Relaxed structures: NiO

One point defect at a time was put into NiO: Ni vacancy; O interstitial; H interstitial. The perfect cell has 28 atoms. Its lattice was held, and the atoms relaxed.

A neutral H interstitial in NiO (R-3m), 28-atom cell, spin-polarized, relaxed in PBE (VASP):
{"group": "R3", "cell": {"a": 7.858, "c": 14.457}, "sites": [["H", "3a", 0, 0, 0.6248], ["Ni", "3a", 0, 0, 0.4262], ["Ni", "3a", 0, 0, 0.9244], ["Ni", "9b", 0.0454, 0.8096, 0.0921], ["Ni", "9b", 0.0526, 0.7941, 0.5886], ["Ni", "9b", 0.1372, 0.4181, 0.4271], ["Ni", "9b", 0.1413, 0.4306, 0.9261], ["O", "3a", 0, 0, 0.1758], ["O", "3a", 0, 0, 0.6945], ["O", "9b", 0.045, 0.8078, 0.3425], ["O", "9b", 0.06, 0.8192, 0.8401], ["O", "9b", 0.143, 0.4302, 0.6748], ["O", "9b", 0.1477, 0.4317, 0.1779]]}
